Relaxed structures: In3As2Sb

In In3As2Sb, every In atom was replaced by Al or Ga. Each began in the structure of In3As2Sb, and the atoms and the lattice relaxed within its symmetry.

In3As2Sb (P-3m1), relaxed in OFR2 (VASP):
{"group": "P-3m1", "cell": {"a": 4.037, "c": 10.267}, "sites": [["As", "2d", "1/3", "2/3", 0.1602], ["In", "1a", 0, 0, 0], ["In", "2d", "1/3", "2/3", 0.691], ["Sb", "1b", 0, 0, 0.5]]}

Al3As2Sb (P-3m1), relaxed in PBEsol (VASP):
{"group": "P-3m1", "cell": {"a": 3.749, "c": 9.74}, "sites": [["Al", "1a", 0, 0, 0], ["Al", "2d", "1/3", "2/3", 0.6975], ["As", "2d", "1/3", "2/3", 0.1583], ["Sb", "1b", 0, 0, 0.5]]}

Al3As2Sb (P-3m1), relaxed in OFR2 (VASP):
{"group": "P-3m1", "cell": {"a": 3.756, "c": 9.699}, "sites": [["Al", "1a", 0, 0, 0], ["Al", "2d", "1/3", "2/3", 0.6963], ["As", "2d", "1/3", "2/3", 0.1588], ["Sb", "1b", 0, 0, 0.5]]}

Ga3As2Sb (P-3m1), relaxed in r2SCAN (VASP):
{"group": "P-3m1", "cell": {"a": 3.808, "c": 9.812}, "sites": [["As", "2d", "1/3", "2/3", 0.1625], ["Ga", "1a", 0, 0, 0], ["Ga", "2d", "1/3", "2/3", 0.699], ["Sb", "1b", 0, 0, 0.5]]}

Ga3As2Sb (P-3m1), relaxed in PBEsol (VASP):
{"group": "P-3m1", "cell": {"a": 3.782, "c": 9.785}, "sites": [["As", "2d", "1/3", "2/3", 0.162], ["Ga", "1a", 0, 0, 0], ["Ga", "2d", "1/3", "2/3", 0.6974], ["Sb", "1b", 0, 0, 0.5]]}

Ga3As2Sb (P-3m1), relaxed in OFR2 (VASP):
{"group": "P-3m1", "cell": {"a": 3.791, "c": 9.702}, "sites": [["As", "2d", "1/3", "2/3", 0.1617], ["Ga", "1a", 0, 0, 0], ["Ga", "2d", "1/3", "2/3", 0.6971], ["Sb", "1b", 0, 0, 0.5]]}

Ga3As2Sb (P-3m1), held on the lattice of In3As2Sb, relaxed in r2SCAN (VASP):
{"group": "P-3m1", "cell": {"a": 4.064, "c": 10.381}, "sites": [["As", "2d", "1/3", "2/3", 0.1776], ["Ga", "1a", 0, 0, 0], ["Ga", "2d", "1/3", "2/3", 0.7073], ["Sb", "1b", 0, 0, 0.5]]}

Ga3As2Sb (P-3m1), held on the lattice of In3As2Sb, relaxed in PBEsol (VASP):
{"group": "P-3m1", "cell": {"a": 4.04, "c": 10.29}, "sites": [["As", "2d", "1/3", "2/3", 0.1742], ["Ga", "1a", 0, 0, 0], ["Ga", "2d", "1/3", "2/3", 0.7055], ["Sb", "1b", 0, 0, 0.5]]}

Ga3As2Sb (P-3m1), held on the lattice of In3As2Sb, relaxed in OFR2 (VASP):
{"group": "P-3m1", "cell": {"a": 4.037, "c": 10.269}, "sites": [["As", "2d", "1/3", "2/3", 0.1745], ["Ga", "1a", 0, 0, 0], ["Ga", "2d", "1/3", "2/3", 0.7046], ["Sb", "1b", 0, 0, 0.5]]}
